Relaxed structures: MoRu4Ni3

In MoRu4Ni3, one Ru atom in 16 (next to 4 Mo, 4 Ni and 4 Ru) was replaced by Mn, Fe or Co. All runs used one cell of 32 atoms, in which the atoms and the lattice relaxed.

MoRu4Ni3 (Pmm2), relaxed in PBEsol:
{"group": "Pmm2", "cell": {"a": 2.68, "b": 8.321, "c": 4.506}, "sites": [["Mo", "1b", 0, 0.5, 0.1645], ["Ni", "1a", 0, 0, 0.1576], ["Ni", "2g", 0, 0.249, 0.8321], ["Ru", "1c", 0.5, 0, 0.6746], ["Ru", "1d", 0.5, 0.5, 0.6751], ["Ru", "2h", 0.5, 0.2454, 0.332]]}

Mn substituting for Ru (next to 4 Mo, 4 Ni and 4 Ru) in MoRu4Ni3 (Pmm2), 1 in 16, spin-polarized, relaxed in PBEsol:
{"group": "Amm2", "cell": {"a": 8.326, "b": 10.675, "c": 8.982}, "sites": [["Mn", "2b", 0.5, 0, 0.7908], ["Mo", "4e", 0.5, 0.1233, 0.5458], ["Mo", "4e", 0.5, 0.1248, 0.0402], ["Ni", "4d", 0, 0.1247, 0.0454], ["Ni", "4d", 0, 0.1248, 0.546], ["Ni", "8f", 0.2492, 0.1255, 0.2083], ["Ni", "8f", 0.2505, 0.1224, 0.7101], ["Ru", "2a", 0, 0, 0.2871], ["Ru", "2a", 0, 0, 0.7875], ["Ru", "2b", 0.5, 0, 0.2869], ["Ru", "4c", 0.2454, 0, 0.4584], ["Ru", "4c", 0.2478, 0, 0.9572], ["Ru", "4d", 0, 0.2495, 0.7873], ["Ru", "4e", 0.5, 0.2485, 0.7878], ["Ru", "8f", 0.2453, 0.2497, 0.4594]]}

Fe substituting for Ru (next to 4 Mo, 4 Ni and 4 Ru) in MoRu4Ni3 (Pmm2), 1 in 16, spin-polarized, relaxed in PBEsol:
{"group": "Amm2", "cell": {"a": 8.329, "b": 10.669, "c": 8.976}, "sites": [["Fe", "2b", 0.5, 0, 0.7907], ["Mo", "4e", 0.5, 0.1237, 0.546], ["Mo", "4e", 0.5, 0.1245, 0.0398], ["Ni", "4d", 0, 0.1245, 0.0453], ["Ni", "4d", 0, 0.1245, 0.5459], ["Ni", "8f", 0.2494, 0.1255, 0.2084], ["Ni", "8f", 0.2501, 0.1222, 0.7103], ["Ru", "2a", 0, 0, 0.2871], ["Ru", "2a", 0, 0, 0.7879], ["Ru", "2b", 0.5, 0, 0.2869], ["Ru", "4c", 0.2455, 0, 0.4584], ["Ru", "4c", 0.2471, 0, 0.958], ["Ru", "4d", 0, 0.2495, 0.7869], ["Ru", "4e", 0.5, 0.2481, 0.7874], ["Ru", "8f", 0.245, 0.2496, 0.4594]]}

Fe substituting for Ru (next to 4 Mo, 4 Ni and 4 Ru) in MoRu4Ni3 (Pmm2), 1 in 16, spin-polarized, relaxed in r2SCAN:
{"group": "Amm2", "cell": {"a": 8.369, "b": 10.747, "c": 9.002}, "sites": [["Fe", "2b", 0.5, 0, 0.7899], ["Mo", "4e", 0.5, 0.1242, 0.5439], ["Mo", "4e", 0.5, 0.1243, 0.0391], ["Ni", "4d", 0, 0.1244, 0.5459], ["Ni", "4d", 0, 0.126, 0.0462], ["Ni", "8f", 0.2489, 0.1221, 0.7105], ["Ni", "8f", 0.2491, 0.1257, 0.2091], ["Ru", "2a", 0, 0, 0.2865], ["Ru", "2a", 0, 0, 0.7879], ["Ru", "2b", 0.5, 0, 0.2853], ["Ru", "4c", 0.2437, 0, 0.9606], ["Ru", "4c", 0.2454, 0, 0.4589], ["Ru", "4d", 0, 0.2495, 0.787], ["Ru", "4e", 0.5, 0.2486, 0.7852], ["Ru", "8f", 0.2453, 0.2498, 0.4596]]}

Co substituting for Ru (next to 4 Mo, 4 Ni and 4 Ru) in MoRu4Ni3 (Pmm2), 1 in 16, relaxed in PBEsol:
{"group": "Amm2", "cell": {"a": 8.326, "b": 10.669, "c": 8.969}, "sites": [["Co", "2b", 0.5, 0, 0.7895], ["Mo", "4e", 0.5, 0.124, 0.5462], ["Mo", "4e", 0.5, 0.1242, 0.0395], ["Ni", "4d", 0, 0.1235, 0.0451], ["Ni", "4d", 0, 0.124, 0.5459], ["Ni", "8f", 0.2496, 0.1254, 0.2085], ["Ni", "8f", 0.2504, 0.1226, 0.7108], ["Ru", "2a", 0, 0, 0.2873], ["Ru", "2a", 0, 0, 0.7876], ["Ru", "2b", 0.5, 0, 0.2869], ["Ru", "4c", 0.2456, 0, 0.4587], ["Ru", "4c", 0.2473, 0, 0.9582], ["Ru", "4d", 0, 0.2494, 0.7861], ["Ru", "4e", 0.5, 0.2481, 0.7873], ["Ru", "8f", 0.2446, 0.2494, 0.4594]]}

Co substituting for Ru (next to 4 Mo, 4 Ni and 4 Ru) in MoRu4Ni3 (Pmm2), 1 in 16, relaxed in r2SCAN:
{"group": "Amm2", "cell": {"a": 8.35, "b": 10.742, "c": 8.988}, "sites": [["Co", "2b", 0.5, 0, 0.7889], ["Mo", "4e", 0.5, 0.1238, 0.546], ["Mo", "4e", 0.5, 0.1244, 0.0389], ["Ni", "4d", 0, 0.1234, 0.0448], ["Ni", "4d", 0, 0.1239, 0.5457], ["Ni", "8f", 0.2495, 0.1255, 0.2092], ["Ni", "8f", 0.2505, 0.1223, 0.7116], ["Ru", "2a", 0, 0, 0.2866], ["Ru", "2a", 0, 0, 0.7871], ["Ru", "2b", 0.5, 0, 0.2855], ["Ru", "4c", 0.2457, 0, 0.4591], ["Ru", "4c", 0.2475, 0, 0.9588], ["Ru", "4d", 0, 0.2493, 0.7853], ["Ru", "4e", 0.5, 0.2478, 0.7861], ["Ru", "8f", 0.2445, 0.2493, 0.4599]]}
